Relaxed structures: Ga6AlN3P4

One point defect at a time was put into Ga6AlN3P4: P vacancy (site 1 of 4); Al-on-Ga antisite (site 2 of 6). The perfect cell has 42 atoms. Its lattice was held, and the atoms relaxed.

Ga6AlN3P4 (R3m), relaxed in r2SCAN+rVV10:
{"group": "R3m", "cell": {"a": 3.567, "c": 61.405}, "sites": [["Al", "3a", 0, 0, 0.5779], ["Ga", "3a", 0, 0, 0.1503], ["Ga", "3a", 0, 0, 0.2841], ["Ga", "3a", 0, 0, 0.4305], ["Ga", "3a", 0, 0, 0.7109], ["Ga", "3a", 0, 0, 0.8577], ["Ga", "3a", 0, 0, 0.9911], ["N", "3a", 0, 0, 0.1819], ["N", "3a", 0, 0, 0.3156], ["N", "3a", 0, 0, 0.6085], ["P", "3a", 0, 0, 0.0292], ["P", "3a", 0, 0, 0.4682], ["P", "3a", 0, 0, 0.7487], ["P", "3a", 0, 0, 0.8956]]}

Ga6AlN3P4 (started in R3m), relaxed in HSE06:
{"group": "Cm", "cell": {"a": 6.196, "b": 3.577, "c": 20.654, "beta": 95.74}, "sites": [["Al", "2a", 0.078, 0.5, 0.7338], ["Ga", "2a", 0.1507, 0, 0.4518], ["Ga", "2a", 0.2113, 0.5, 0.1321], ["Ga", "2a", 0.2841, 0, 0.8519], ["Ga", "2a", 0.3579, 0.5, 0.5736], ["Ga", "2a", 0.4312, 0, 0.2917], ["Ga", "2a", 0.491, 0.5, 0.9725], ["N", "2a", 0.1085, 0.5, 0.8253], ["N", "2a", 0.1818, 0, 0.5461], ["N", "2a", 0.3156, 0, 0.9462], ["P", "2a", 0.0292, 0, 0.087], ["P", "2a", 0.2484, 0.5, 0.2458], ["P", "2a", 0.3956, 0.5, 0.6872], ["P", "2a", 0.4668, 0, 0.4048]]}

A neutral P vacancy (site 1 of 4) in Ga6AlN3P4 (R3m), 42-atom cell, relaxed in r2SCAN:
41
Lattice="0 -6.2002 0 5.3695 3.1001 0 -1.7898 1.0334 20.51" pbc="T T T"
Ga -0.001 0 0.523
Ga 3.579 0 0.523
Ga 1.789 -3.1 0.681
N 0.002 -2.068 1.056
N 3.576 -2.068 1.056
N 1.789 1.038 1.056
Ga -0.016 -2.057 3.022
Ga 3.595 -2.057 3.022
Ga 1.789 1.015 3.022
N -0.001 -4.133 3.566
N 1.79 -1.033 3.566
N 3.579 2.067 3.566
Al 0 -4.133 5.458
Al 1.79 -1.033 5.458
Al 3.579 2.067 5.459
P 1.789 -3.1 6.418
P 0 0 6.419
P 3.58 0.001 6.419
Ga 1.789 -3.1 8.76
Ga 0 0 8.76
Ga 3.58 0 8.76
N 0 -2.067 9.331
N 3.579 -2.067 9.322
N 1.79 1.034 9.322
Ga 0.001 -2.067 11.28
Ga 3.579 -2.067 11.268
Ga 1.79 1.034 11.268
P 0 -4.14 12.217
P 1.795 -1.03 12.217
P 3.575 2.07 12.216
Ga 0 -4.124 14.539
Ga 1.781 -1.038 14.539
Ga 3.589 2.061 14.537
P 1.786 -3.098 15.484
P 0 -0.006 15.485
P 3.585 0.003 15.485
Ga -1.512 -2.937 17.809
Ga 1.523 -2.946 17.808
Ga -0.003 -0.322 17.809
P 3.582 -2.064 18.669
P 1.789 1.03 18.669

A neutral P vacancy (site 1 of 4) in Ga6AlN3P4 (R3m), 42-atom cell, relaxed in PBEsol (doubtful: it relaxed to a cell whose proportions differ from the given one's by over 8%):
41
Lattice="0 -6.1758 0 5.3484 3.0879 0 -1.7828 1.0293 20.5492" pbc="T T T"
Ga 0.001 0.002 0.512
Ga 3.564 -0.002 0.512
Ga 1.785 -3.089 0.694
N 0.01 -2.064 1.044
N 3.555 -2.066 1.05
N 1.784 1.042 1.05
Ga -0.014 -2.05 3.019
Ga 3.58 -2.051 3.022
Ga 1.784 1.013 3.022
N -0.001 -4.118 3.558
N 1.783 -1.028 3.558
N 3.568 2.057 3.559
Al 0 -4.118 5.456
Al 1.783 -1.029 5.456
Al 3.567 2.058 5.456
P 1.784 -3.088 6.433
P 0 -0.001 6.437
P 3.566 0 6.437
Ga 1.783 -3.088 8.776
Ga 0.001 -0.001 8.777
Ga 3.567 -0.001 8.777
N 0.002 -2.06 9.345
N 3.566 -2.058 9.336
N 1.783 1.029 9.336
Ga 0.004 -2.061 11.293
Ga 3.566 -2.057 11.282
Ga 1.781 1.028 11.282
P 3.562 2.061 12.243
P 0 -4.124 12.256
P 1.789 -1.026 12.256
Ga 0.005 -4.104 14.579
Ga 1.774 -1.04 14.579
Ga 3.581 2.05 14.561
P 1.789 -3.092 15.542
P -0.001 -0.005 15.532
P 3.57 0.004 15.532
Ga -1.494 -2.864 17.854
Ga 1.521 -2.937 17.87
Ga -0.05 -0.362 17.854
P 3.577 -2.021 18.701
P 1.756 1 18.701

A neutral P vacancy (site 1 of 4) in Ga6AlN3P4 (R3m), 42-atom cell, relaxed in HSE06:
41
Lattice="0 -6.1956 0 5.3655 3.0978 0 -1.7885 1.0326 20.5504" pbc="T T T"
Ga -0.001 0 0.537
Ga 3.577 0 0.537
Ga 1.788 -3.097 0.714
N 0.009 -2.07 1.066
N 3.567 -2.07 1.066
N 1.788 1.044 1.066
Ga -0.018 -2.055 3.036
Ga 3.594 -2.055 3.036
Ga 1.788 1.012 3.036
N 0 -4.13 3.571
N 1.788 -1.033 3.571
N 3.576 2.066 3.571
Al 0 -4.13 5.461
Al 1.788 -1.033 5.461
Al 3.576 2.066 5.461
P 1.788 -3.097 6.425
P 0 0 6.424
P 3.577 0 6.424
Ga 1.788 -3.097 8.774
Ga 0 -0.001 8.773
Ga 3.578 0 8.773
N 0 -2.065 9.34
N 3.577 -2.065 9.333
N 1.788 1.033 9.333
Ga 0 -2.065 11.287
Ga 3.577 -2.065 11.277
Ga 1.788 1.033 11.277
P 0 -4.136 12.237
P 1.793 -1.03 12.237
P 3.572 2.068 12.237
Ga 0 -4.121 14.563
Ga 1.781 -1.037 14.563
Ga 3.586 2.06 14.563
P 1.783 -3.094 15.519
P 0 -0.007 15.52
P 3.583 0.003 15.52
Ga -1.517 -2.943 17.846
Ga 1.523 -2.944 17.845
Ga 0.001 -0.312 17.846
P 3.578 -2.066 18.716
P 1.789 1.032 18.716

A neutral Al-on-Ga antisite (site 2 of 6) in Ga6AlN3P4 (R3m), 42-atom cell, relaxed in r2SCAN:
42
Lattice="0 -6.2002 0 5.3695 3.1001 0 -1.7898 1.0334 20.51" pbc="T T T"
Ga 1.79 -3.102 0.55
Ga -0.002 0.001 0.55
Ga 3.582 0.001 0.55
N 0 -2.067 1.098
N 3.58 -2.067 1.098
N 1.79 1.034 1.098
Ga 0 -2.067 3.032
Ga 3.579 -2.067 3.032
Ga 1.79 1.033 3.032
N 0 -4.133 3.585
N 1.79 -1.033 3.585
N 3.58 2.067 3.585
Al 0 -4.133 5.468
Al 1.79 -1.033 5.468
Al 3.58 2.067 5.468
P 1.79 -3.1 6.424
P 0 0 6.424
P 3.58 0 6.424
Ga 1.79 -3.1 8.754
Ga 0 0 8.754
Ga 3.58 0 8.754
N 0 -2.066 9.318
N 3.58 -2.067 9.318
N 1.789 1.033 9.318
Ga 0 -2.066 11.261
Ga 3.58 -2.067 11.261
Ga 1.789 1.033 11.261
P 0 -4.132 12.205
P 1.791 -1.034 12.205
P 3.579 2.066 12.205
Ga 0 -4.13 14.526
Ga 1.793 -1.035 14.526
Ga 3.577 2.065 14.526
P 0 0 15.448
P 1.79 -3.1 15.46
P 3.58 0 15.46
Ga 1.79 -3.1 17.795
Al 0 0 17.786
Ga 3.58 0 17.795
P 0 -2.065 18.719
P 3.582 -2.068 18.719
P 1.788 1.032 18.719

A neutral Al-on-Ga antisite (site 2 of 6) in Ga6AlN3P4 (R3m), 42-atom cell, relaxed in PBEsol (doubtful: it relaxed to a cell whose proportions differ from the given one's by over 8%):
42
Lattice="0 -6.1758 0 5.3484 3.0879 0 -1.7828 1.0293 20.5492" pbc="T T T"
Ga 1.783 -3.09 0.556
Ga -0.001 0.001 0.556
Ga 3.567 0.001 0.556
N 0 -2.059 1.1
N 3.566 -2.059 1.1
N 1.783 1.029 1.1
Ga 0 -2.059 3.039
Ga 3.565 -2.059 3.039
Ga 1.783 1.029 3.039
N 0 -4.117 3.583
N 1.783 -1.029 3.583
N 3.566 2.059 3.583
Al 0 -4.117 5.472
Al 1.783 -1.029 5.472
Al 3.565 2.059 5.472
P 1.783 -3.088 6.444
P 0 0 6.444
P 3.565 0 6.444
Ga 1.783 -3.088 8.774
Ga 0 0 8.774
Ga 3.566 0 8.774
N 0 -2.058 9.333
N 3.566 -2.059 9.333
N 1.782 1.029 9.333
Ga 0 -2.058 11.276
Ga 3.566 -2.059 11.276
Ga 1.782 1.029 11.276
P 0 -4.115 12.232
P 1.784 -1.03 12.232
P 3.564 2.058 12.232
Ga 0 -4.111 14.548
Ga 1.787 -1.032 14.548
Ga 3.56 2.056 14.548
P 1.783 -3.088 15.496
P 0 0 15.477
P 3.565 0 15.496
Ga 1.783 -3.088 17.827
Al 0 0 17.813
Ga 3.566 0 17.827
P 0.001 -2.056 18.763
P 3.568 -2.06 18.763
P 1.781 1.028 18.763

A neutral Al-on-Ga antisite (site 2 of 6) in Ga6AlN3P4 (R3m), 42-atom cell, relaxed in r2SCAN+rVV10:
42
Lattice="0 -6.1788 0 5.351 3.0894 0 -1.7837 1.0298 20.4684" pbc="T T T"
Ga 1.784 -3.092 0.552
Ga -0.002 0.001 0.552
Ga 3.569 0.001 0.552
N 0 -2.06 1.095
N 3.568 -2.06 1.095
N 1.784 1.03 1.095
Ga 0 -2.06 3.026
Ga 3.567 -2.06 3.026
Ga 1.784 1.03 3.026
N 0 -4.119 3.573
N 1.784 -1.03 3.573
N 3.567 2.06 3.573
Al 0 -4.119 5.454
Al 1.784 -1.03 5.455
Al 3.567 2.06 5.454
P 1.784 -3.089 6.414
P 0 0 6.413
P 3.567 0 6.414
Ga 1.784 -3.089 8.738
Ga 0 0 8.738
Ga 3.567 0 8.738
N 0 -2.059 9.296
N 3.568 -2.06 9.296
N 1.783 1.03 9.296
Ga 0 -2.059 11.236
Ga 3.568 -2.06 11.236
Ga 1.783 1.03 11.236
P 0 -4.118 12.181
P 1.785 -1.03 12.181
P 3.566 2.059 12.181
Ga 0 -4.115 14.494
Ga 1.787 -1.032 14.494
Ga 3.564 2.058 14.494
P 1.784 -3.089 15.431
P 0 0 15.418
P 3.567 0 15.431
Al 0 0 17.75
Ga 1.784 -3.09 17.758
Ga 3.568 0 17.758
P 0 -2.058 18.685
P 3.569 -2.061 18.685
P 1.782 1.029 18.685

A neutral Al-on-Ga antisite (site 2 of 6) in Ga6AlN3P4 (R3m), 42-atom cell, relaxed in HSEsol:
42
Lattice="0 -6.1421 0 5.3192 3.0711 0 -1.7731 1.0237 20.4318" pbc="T T T"
Ga 1.772 -3.072 0.565
Ga -0.002 0.001 0.565
Ga 3.546 0.001 0.565
N -0.001 -2.047 1.101
N 3.545 -2.047 1.101
N 1.772 1.024 1.101
Ga -0.001 -2.047 3.024
Ga 3.545 -2.047 3.024
Ga 1.772 1.024 3.024
N 0 -4.094 3.56
N 1.773 -1.023 3.56
N 3.546 2.048 3.56
Al 0 -4.095 5.435
Al 1.773 -1.024 5.435
Al 3.546 2.047 5.435
P 1.774 -3.072 6.401
P 0.001 -0.001 6.4
P 3.547 -0.001 6.401
Ga 1.773 -3.071 8.717
Ga 0 0 8.717
Ga 3.546 0 8.717
N 0.001 -2.048 9.272
N 3.548 -2.048 9.272
N 1.774 1.022 9.272
Ga 0 -2.047 11.198
Ga 3.546 -2.048 11.198
Ga 1.772 1.024 11.198
P 0.009 -4.098 12.158
P 1.783 -1.029 12.159
P 3.553 2.042 12.158
Ga -0.004 -4.088 14.465
Ga 1.773 -1.024 14.465
Ga 3.538 2.047 14.465
P 1.774 -3.071 15.412
P 0 0 15.395
P 3.547 0 15.412
Ga 1.771 -3.069 17.734
Al -0.003 0.002 17.722
Ga 3.544 0.001 17.734
P -0.002 -2.043 18.666
P 3.547 -2.048 18.667
P 1.769 1.023 18.666

A neutral Al-on-Ga antisite (site 2 of 6) in Ga6AlN3P4 (R3m), 42-atom cell, relaxed in HSE06:
42
Lattice="0 -6.1956 0 5.3655 3.0978 0 -1.7885 1.0326 20.5504" pbc="T T T"
Ga 1.787 -3.098 0.566
Ga -0.002 0.001 0.567
Ga 3.577 0.001 0.566
N -0.001 -2.065 1.109
N 3.576 -2.065 1.109
N 1.788 1.034 1.109
Ga -0.001 -2.065 3.045
Ga 3.576 -2.065 3.045
Ga 1.788 1.033 3.045
N 0 -4.13 3.591
N 1.788 -1.032 3.591
N 3.577 2.065 3.591
Al 0 -4.13 5.471
Al 1.788 -1.032 5.47
Al 3.577 2.065 5.471
P 1.789 -3.098 6.428
P 0.001 -0.001 6.428
P 3.578 -0.001 6.428
Ga 1.788 -3.098 8.761
Ga 0 0 8.761
Ga 3.577 0 8.761
N 0.001 -2.066 9.326
N 3.579 -2.066 9.326
N 1.789 1.032 9.326
Ga -0.001 -2.064 11.264
Ga 3.576 -2.065 11.264
Ga 1.787 1.033 11.264
P 0.009 -4.135 12.228
P 1.798 -1.038 12.228
P 3.585 2.06 12.228
Ga -0.004 -4.126 14.553
Ga 1.787 -1.032 14.553
Ga 3.571 2.066 14.553
P 1.79 -3.098 15.498
P 0.001 -0.001 15.49
P 3.578 -0.001 15.498
Ga 1.787 -3.096 17.838
Al -0.002 0.001 17.83
Ga 3.575 0.001 17.838
P -0.001 -2.058 18.768
P 3.581 -2.068 18.769
P 1.782 1.03 18.768
